Crystal record: BaOsN3 (Pmc21)

BaOsN3 was derived from BaFeN3 (Pmc21) by replacing Fe by Os.

How was it computed?
VASP relaxed the cell in r2SCAN, with PBE PAW potentials (N, Ba_sv_GW, Os), a 520 eV cutoff, Gaussian smearing of 0.1 eV. A copy was also relaxed with PBEsol (VASP), the machine-learned potential PET-OMat-S and mBEEF (VASP).

Computing times, on virtual CPUs of a shared Intel Xeon server
Method | k-points | One run
r2SCAN (VASP) | 8×4×5 | not given
r2SCAN (GPAW) | 8×4×5 | 4.4 min on 8 CPUs
PBEsol (VASP) | 8×4×5 | not given
LAK (VASP) | 8×4×5 | not given
mBEEF (VASP) | 8×4×5 | not given
HSE06 (VASP) | 8×4×6 | not given
PET-OMat-S | n/a | under 1 s on 1 CPU
One run is the wall time to compute the 10-atom cell from scratch, at fixed geometry with those k-points, plus any analysis of its bands, orbitals and charges, which differs between methods. HSE06 (VASP) takes its exact exchange from every second k-point along each axis.

A machine-learned potential finds that this structure, once disturbed, distorts and gains at least 14 meV per atom. mBEEF is a meta-GGA that was fitted to molecules, solids and adsorption together. The density of states is a broadened average over interpolated bands, and can be 20% or more from the value at the Fermi level itself.

Where are the atoms?
Orthorhombic, Pmc21 (No. 26), with a = 4.171 Å, b = 7.393 Å, c = 6.100 Å
N 2b (1/2, 0.006, 0.241), 2b (1/2, 0.619, 0.082), 2b (1/2, 0.459, 0.094)
Os 2b (1/2, 0.142, 0.491)
Ba 2a (0, 0.226, 0.969)

What does the calculation predict?
Method | Formation energy (eV/atom) | Volume per atom (Å³) | Density of states at E_F (states/eV per atom)
r2SCAN | −0.281 | 18.81 | 0.17
PBEsol | −0.248 | 18.15 | 0.24
PET-OMat-S | −0.256 | 19.72 | n/a
mBEEF | −0.175 | 19.52 | 0.15

It has no band gap in r2SCAN, and the states at the Fermi level are mainly Os d and N p. It has none in HSE06 either.

What is known of its stability?
At 0 K, PET-OMat-S finds it unstable against strain.